Relaxed structures: PbCdSnS3

In PbCdSnS3, every S atom was replaced by Se or Te. Each began in the structure of PbCdSnS3, and the atoms and the lattice relaxed within its symmetry.

PbCdSnS3 (P3m1), relaxed in CAM-B3LYP (doubtful: it relaxed to a cell whose proportions differ from the given one's by over 8%):
{"group": "P3m1", "cell": {"a": 4.099, "c": 11.05}, "sites": [["Cd", "1a", 0, 0, 0.3696], ["Pb", "1c", "2/3", "1/3", 0.6824], ["S", "1a", 0, 0, 0.8117], ["S", "1b", "1/3", "2/3", 0.4478], ["S", "1c", "2/3", "1/3", 0.1559], ["Sn", "1b", "1/3", "2/3", 0.0326]]}

PbCdSnSe3 (P3m1), relaxed in CAM-B3LYP:
{"group": "P3m1", "cell": {"a": 4.256, "c": 10.397}, "sites": [["Cd", "1a", 0, 0, 0.3317], ["Pb", "1c", "2/3", "1/3", 0.6604], ["Se", "1a", 0, 0, 0.8384], ["Se", "1b", "1/3", "2/3", 0.4779], ["Se", "1c", "2/3", "1/3", 0.1823], ["Sn", "1b", "1/3", "2/3", 0.0093]]}

PbCdSnTe3 (P3m1), relaxed in r2SCAN+SOC:
{"group": "P3m1", "cell": {"a": 4.48, "c": 10.956}, "sites": [["Cd", "1a", 0, 0, 0.3372], ["Pb", "1c", "2/3", "1/3", 0.666], ["Sn", "1b", "1/3", "2/3", 0.0101], ["Te", "1a", 0, 0, 0.8375], ["Te", "1b", "1/3", "2/3", 0.4763], ["Te", "1c", "2/3", "1/3", 0.1729]]}

PbCdSnSe3 (P3m1), held on the lattice of PbCdSnS3, relaxed in r2SCAN:
{"group": "P3m1", "cell": {"a": 4.07, "c": 9.942}, "sites": [["Cd", "1a", 0, 0, 0.3303], ["Pb", "1c", "2/3", "1/3", 0.6611], ["Se", "1a", 0, 0, 0.8416], ["Se", "1b", "1/3", "2/3", 0.4781], ["Se", "1c", "2/3", "1/3", 0.1793], ["Sn", "1b", "1/3", "2/3", 0.0095]]}

PbCdSnSe3 (P3m1), held on the lattice of PbCdSnS3, relaxed in PBEsol:
{"group": "P3m1", "cell": {"a": 4.032, "c": 9.792}, "sites": [["Cd", "1a", 0, 0, 0.3301], ["Pb", "1c", "2/3", "1/3", 0.6609], ["Se", "1a", 0, 0, 0.8419], ["Se", "1b", "1/3", "2/3", 0.4772], ["Se", "1c", "2/3", "1/3", 0.1801], ["Sn", "1b", "1/3", "2/3", 0.0098]]}

PbCdSnSe3 (P3m1), held on the lattice of PbCdSnS3, relaxed in r2SCAN+SOC:
{"group": "P3m1", "cell": {"a": 4.066, "c": 9.938}, "sites": [["Cd", "1a", 0, 0, 0.3307], ["Pb", "1c", "2/3", "1/3", 0.6614], ["Se", "1a", 0, 0, 0.8418], ["Se", "1b", "1/3", "2/3", 0.4777], ["Se", "1c", "2/3", "1/3", 0.1792], ["Sn", "1b", "1/3", "2/3", 0.0092]]}

PbCdSnSe3 (P3m1), held on the lattice of PbCdSnS3, relaxed in HSE06:
{"group": "P3m1", "cell": {"a": 4.072, "c": 9.927}, "sites": [["Cd", "1a", 0, 0, 0.3305], ["Pb", "1c", "2/3", "1/3", 0.6612], ["Se", "1a", 0, 0, 0.8412], ["Se", "1b", "1/3", "2/3", 0.4783], ["Se", "1c", "2/3", "1/3", 0.1795], ["Sn", "1b", "1/3", "2/3", 0.0095]]}
